Relaxed structures: Ba3Cd2Sb4

Films of Ba3Cd2Sb4 with (010) faces were cut to different thicknesses. Each has the bulk's composition, and bare surfaces. The in-plane lattice was held at the bulk's, and all atoms relaxed.

The (010) surface of Ba3Cd2Sb4 (C2/m), 4.9 Å film, relaxed in PBE (VASP):
18
Lattice="16.8442 0 0 -0.4777 7.8088 0 0 0 15.4663" pbc="T T F"
Sb 4.69 3.633 6.293
Sb 11.676 4.176 6.293
Ba 8.183 3.904 6.386
Ba 11.091 0.612 6.686
Ba 5.275 7.197 6.686
Sb 16.631 2.489 6.808
Sb -0.265 5.32 6.808
Cd 2.539 1.71 6.852
Cd 13.828 6.099 6.852
Cd 5.644 2.194 8.614
Cd 10.722 5.614 8.614
Sb 8.396 1.415 8.658
Sb 7.97 6.394 8.658
Ba 13.936 3.292 8.78
Ba 2.43 4.516 8.78
Ba 0 0 9.08
Sb 3.493 0.271 9.173
Sb 12.873 7.537 9.173

The (010) surface of Ba3Cd2Sb4 (C2/m), 7.4 Å film, relaxed in PBE (VASP):
27
Lattice="16.8442 0 0 -0.4777 7.8088 0 0 0 17.9325" pbc="T T F"
Sb 4.856 3.519 6.235
Sb 11.511 4.29 6.235
Ba 8.183 3.904 6.428
Sb 16.64 2.51 6.529
Sb -0.273 5.299 6.529
Cd 2.557 1.965 6.708
Cd 13.809 5.843 6.708
Ba 10.929 0.091 6.817
Ba 5.437 7.717 6.817
Ba 0 0 8.966
Sb 3.43 0.221 8.966
Sb 8.397 1.628 8.966
Cd 5.675 3.087 8.966
Ba 14.138 3.247 8.966
Ba 2.228 4.562 8.966
Cd 10.692 4.722 8.966
Sb 7.97 6.181 8.966
Sb 12.936 7.588 8.966
Ba 10.929 0.091 11.116
Ba 5.437 7.717 11.116
Cd 2.557 1.965 11.225
Cd 13.809 5.843 11.225
Sb 16.64 2.51 11.403
Sb -0.273 5.299 11.403
Ba 8.183 3.904 11.505
Sb 4.856 3.519 11.697
Sb 11.511 4.29 11.697

The (010) surface of Ba3Cd2Sb4 (C2/m), 9.9 Å film, relaxed in PBE (VASP):
36
Lattice="16.8442 0 0 -0.4777 7.8088 0 0 0 20.3988" pbc="T T F"
Sb 4.821 3.525 6.279
Sb 11.545 4.284 6.279
Ba 8.183 3.904 6.437
Sb 16.617 2.492 6.534
Sb -0.251 5.317 6.534
Cd 2.522 1.903 6.643
Cd 13.845 5.906 6.643
Ba 11.04 0.354 6.711
Ba 5.326 7.455 6.711
Sb 8.31 1.435 8.789
Sb 8.057 6.374 8.789
Ba 0 0 8.877
Cd 5.447 2.492 8.897
Cd 10.919 5.317 8.897
Sb 3.461 0.154 8.967
Ba 14.254 3.429 9.011
Ba 2.113 4.379 9.011
Sb 12.905 7.655 8.967
Ba 10.774 0.475 11.388
Sb 4.722 3.75 11.432
Sb 11.645 4.059 11.432
Ba 5.593 7.334 11.388
Cd 2.736 1.412 11.502
Ba 8.183 3.904 11.522
Cd 13.631 6.396 11.502
Sb -0.126 2.47 11.61
Sb 16.493 5.339 11.61
Ba 13.987 3.55 13.687
Ba 2.379 4.259 13.687
Cd 5.661 2.002 13.755
Cd 10.705 5.807 13.755
Sb 8.41 1.413 13.865
Sb 7.956 6.396 13.865
Ba 0 0 13.962
Sb 3.362 0.379 14.119
Sb 13.004 7.429 14.119
